Relaxed structures: MnPt2Co3

In MnPt2Co3, every Pt atom was replaced by Cr or Pd. Each began in the structure of MnPt2Co3, and the atoms and the lattice relaxed within its symmetry.

MnPt2Co3 (C2/m), spin-polarized, relaxed in r2SCAN:
{"group": "C2/m", "cell": {"a": 8.365, "b": 3.783, "c": 5.281, "beta": 107.7}, "sites": [["Co", "2a", 0, 0, 0], ["Co", "4i", 0.1669, 0.5, 0.3255], ["Mn", "2c", 0, 0, 0.5], ["Pt", "4i", 0.1644, 0.5, 0.8225]]}

MnPt2Co3 (C2/m), spin-polarized, relaxed in r2SCAN+rVV10:
{"group": "C2/m", "cell": {"a": 8.33, "b": 3.768, "c": 5.258, "beta": 107.79}, "sites": [["Co", "2a", 0, 0, 0], ["Co", "4i", 0.1669, 0.5, 0.3257], ["Mn", "2c", 0, 0, 0.5], ["Pt", "4i", 0.1644, 0.5, 0.8226]]}

MnPt2Co3 (C2/m), spin-polarized, relaxed in HISS:
{"group": "C2/m", "cell": {"a": 8.48, "b": 3.86, "c": 5.372, "beta": 105.99}, "sites": [["Co", "2a", 0, 0, 0], ["Co", "4i", 0.1661, 0.5, 0.3223], ["Mn", "2c", 0, 0, 0.5], ["Pt", "4i", 0.1644, 0.5, 0.8234]]}

MnCr2Co3 (C2/m), relaxed in PBEsol:
{"group": "C2/m", "cell": {"a": 7.809, "b": 3.427, "c": 4.907, "beta": 109.48}, "sites": [["Co", "2a", 0, 0, 0], ["Co", "4i", 0.1675, 0.5, 0.3346], ["Cr", "4i", 0.1624, 0.5, 0.8261], ["Mn", "2c", 0, 0, 0.5]]}

MnCr2Co3 (C2/m), relaxed in r2SCAN+rVV10:
{"group": "C2/m", "cell": {"a": 7.817, "b": 3.426, "c": 4.909, "beta": 109.54}, "sites": [["Co", "2a", 0, 0, 0], ["Co", "4i", 0.1677, 0.5, 0.3344], ["Cr", "4i", 0.1621, 0.5, 0.8255], ["Mn", "2c", 0, 0, 0.5]]}

MnCr2Co3 (C2/m), relaxed in HSE06:
{"group": "C2/m", "cell": {"a": 7.814, "b": 3.401, "c": 4.899, "beta": 109.78}, "sites": [["Co", "2a", 0, 0, 0], ["Co", "4i", 0.168, 0.5, 0.3331], ["Cr", "4i", 0.1611, 0.5, 0.8228], ["Mn", "2c", 0, 0, 0.5]]}

MnCr2Co3 (C2/m), relaxed in HISS:
{"group": "C2/m", "cell": {"a": 7.794, "b": 3.37, "c": 4.899, "beta": 109.73}, "sites": [["Co", "2a", 0, 0, 0], ["Co", "4i", 0.1675, 0.5, 0.3318], ["Cr", "4i", 0.1619, 0.5, 0.823], ["Mn", "2c", 0, 0, 0.5]]}

MnPd2Co3 (C2/m), spin-polarized, relaxed in PBEsol (doubtful: two programs disagree under PBEsol):
{"group": "C2/m", "cell": {"a": 8.327, "b": 3.634, "c": 5.203, "beta": 110.01}, "sites": [["Co", "2a", 0, 0, 0], ["Co", "4i", 0.1695, 0.5, 0.3324], ["Mn", "2c", 0, 0, 0.5], ["Pd", "4i", 0.162, 0.5, 0.8245]]}

MnPd2Co3 (C2/m), spin-polarized, relaxed in r2SCAN+rVV10:
{"group": "C2/m", "cell": {"a": 8.387, "b": 3.732, "c": 5.248, "beta": 108.61}, "sites": [["Co", "2a", 0, 0, 0], ["Co", "4i", 0.1688, 0.5, 0.3287], ["Mn", "2c", 0, 0, 0.5], ["Pd", "4i", 0.1635, 0.5, 0.8263]]}

MnPd2Co3 (C2/m), spin-polarized, relaxed in HSE06:
{"group": "C2/m", "cell": {"a": 8.657, "b": 3.768, "c": 5.392, "beta": 107.51}, "sites": [["Co", "2a", 0, 0, 0], ["Co", "4i", 0.1672, 0.5, 0.324], ["Mn", "2c", 0, 0, 0.5], ["Pd", "4i", 0.1636, 0.5, 0.8245]]}

MnPd2Co3 (C2/m), spin-polarized, relaxed in HISS:
{"group": "C2/m", "cell": {"a": 8.597, "b": 3.804, "c": 5.439, "beta": 106.89}, "sites": [["Co", "2a", 0, 0, 0], ["Co", "4i", 0.1684, 0.5, 0.3261], ["Mn", "2c", 0, 0, 0.5], ["Pd", "4i", 0.1625, 0.5, 0.826]]}

MnCr2Co3 (C2/m), held on the lattice of MnPt2Co3, spin-polarized, relaxed in r2SCAN:
{"group": "C2/m", "cell": {"a": 8.365, "b": 3.783, "c": 5.281, "beta": 107.69}, "sites": [["Co", "2a", 0, 0, 0], ["Co", "4i", 0.1661, 0.5, 0.3359], ["Cr", "4i", 0.1678, 0.5, 0.8386], ["Mn", "2c", 0, 0, 0.5]]}

MnCr2Co3 (C2/m), held on the lattice of MnPt2Co3, spin-polarized, relaxed in PBEsol (doubtful):
{"group": "C2/m", "cell": {"a": 8.235, "b": 3.666, "c": 5.196, "beta": 108.56}, "sites": [["Co", "2a", 0, 0, 0], ["Co", "4i", 0.1682, 0.5, 0.3182], ["Cr", "4i", 0.1601, 0.5, 0.8188], ["Mn", "2c", 0, 0, 0.5]]}

MnCr2Co3 (C2/m), held on the lattice of MnPt2Co3, spin-polarized, relaxed in r2SCAN+rVV10:
{"group": "C2/m", "cell": {"a": 8.329, "b": 3.769, "c": 5.258, "beta": 107.77}, "sites": [["Co", "2a", 0, 0, 0], ["Co", "4i", 0.1662, 0.5, 0.336], ["Cr", "4i", 0.1678, 0.5, 0.839], ["Mn", "2c", 0, 0, 0.5]]}

MnCr2Co3 (C2/m), held on the lattice of MnPt2Co3, spin-polarized, relaxed in HSE06:
{"group": "C2/m", "cell": {"a": 8.562, "b": 3.809, "c": 5.35, "beta": 105.8}, "sites": [["Co", "2a", 0, 0, 0], ["Co", "4i", 0.1657, 0.5, 0.3365], ["Cr", "4i", 0.1693, 0.5, 0.8378], ["Mn", "2c", 0, 0, 0.5]]}
